Crystal record: TmFe6Si6 (Cmcm)

The starting structure is that of HoFe6Ge6 (Cmcm), with Ho replaced by Tm, and Ge replaced by Si.

Method
VASP relaxed the atoms and the lattice in PBE, with PBE PAW potentials (Si, Fe_pv, Tm_3), a 520 eV cutoff, Gaussian smearing of 0.1 eV and 4×4×6 k-points along the computed cell's own vectors. The spins are collinear and spin–orbit coupling is left out, so no moment has an orbital part. An atom's moment is the part within a sphere round it, so the atoms' moments needn't add up to the cell's. In a test, such moments on V to Ni lay typically 0.2 to 0.4 μB from measured ordered moments. In a test, a search of spin orders like the one below ended with antiparallel spins for three in four known antiferromagnets, and with parallel ones for seven in eight ferromagnets.

Computing times, on virtual CPUs of a shared Intel Xeon server
Method | k-points | Work | Runs | Total CPU time
PBE (VASP) | 4×4×6 | 1 cell of 26 atoms, relaxed | 4 | 27 h
A total includes any relaxation, mostly from another method's geometry, and further runs for band edges, spin states, other properties or references, whose cells and meshes can differ.

The 4f electrons of Tm are frozen in the core, as in Tm³⁺, so no computed moment includes theirs. By Hund's rules the free ion has 7 μB, from spin and orbit together, and a crystal's field can lower that. The PBE formation energy is against the pure elements, each relaxed by the same method, and has no fitted corrections. In a test on known compounds, such values lay typically 0.05 eV per atom from measured enthalpies, and over 0.18 in one case of ten. It doesn't show whether the crystal is stable against other compounds.

Results
Property | Method and value
Net spin moment of the 26-atom cell, without the 4f electrons of Tm | PBE gives 13.50 μB
Formation energy | PBE gives −0.491 eV/atom
Volume | PBE gives 12.50 Å³ per atom

In PBE the state given has parallel spins, and no gap or one of under 0.1 eV. Its spins started with sizes of 3 μB on Fe. The crystal was first relaxed from a start with parallel spins, and two other patterns of signs were then tried at that geometry. The first state is the one given. The nearest other had antiparallel spins that don't cancel, with a net moment of 11.46 μB for this cell, and lay 20 meV per atom of Fe above it. An order that wasn't tried may lie lower. The relaxation kept the symmetry of the atoms and their starting spins. Any distortions of under 0.02 Å were then averaged out.

Structure
The crystal is orthorhombic (Cmcm). Its 26-atom cell in JSON:
{"lattice_angstrom": [[3.902, -8.4904, 0.0], [3.902, 8.4904, 0.0], [0.0, 0.0, 4.9045]], "species": ["Si", "Si", "Si", "Si", "Si", "Si", "Si", "Si", "Si", "Si", "Si", "Si", "Fe", "Fe", "Fe", "Fe", "Fe", "Fe", "Fe", "Fe", "Fe", "Fe", "Fe", "Fe", "Tm", "Tm"], "fractional": [[0.959, 0.041, 0.75], [0.041, 0.959, 0.25], [0.459, 0.541, 0.75], [0.541, 0.459, 0.25], [0.7854, 0.2146, 0.75], [0.2146, 0.7854, 0.25], [0.2974, 0.7026, 0.75], [0.7026, 0.2974, 0.25], [0.5263, 0.775, 0.25], [0.775, 0.5263, 0.75], [0.4737, 0.225, 0.75], [0.225, 0.4737, 0.25], [0.5, 0.0, 0.5], [0.0, 0.5, 0.5], [0.5, 0.0, 0.0], [0.0, 0.5, 0.0], [0.7491, 0.7491, 0.5], [0.7491, 0.7491, 0.0], [0.2509, 0.2509, 0.5], [0.2509, 0.2509, 0.0], [0.6256, 0.8756, 0.75], [0.8756, 0.6256, 0.25], [0.3744, 0.1244, 0.25], [0.1244, 0.3744, 0.75], [0.8718, 0.1282, 0.25], [0.1282, 0.8718, 0.75]]}

Spin moments in μB, without the 4f electrons of Tm, in the same order of atoms:
PBE: −0.04 −0.04 −0.05 −0.05 −0.04 −0.04 −0.04 −0.04 −0.04 −0.04 −0.04 −0.04 1.22 1.22 1.22 1.22 1.24 1.24 1.24 1.24 1.23 1.23 1.23 1.23 −0.16 −0.16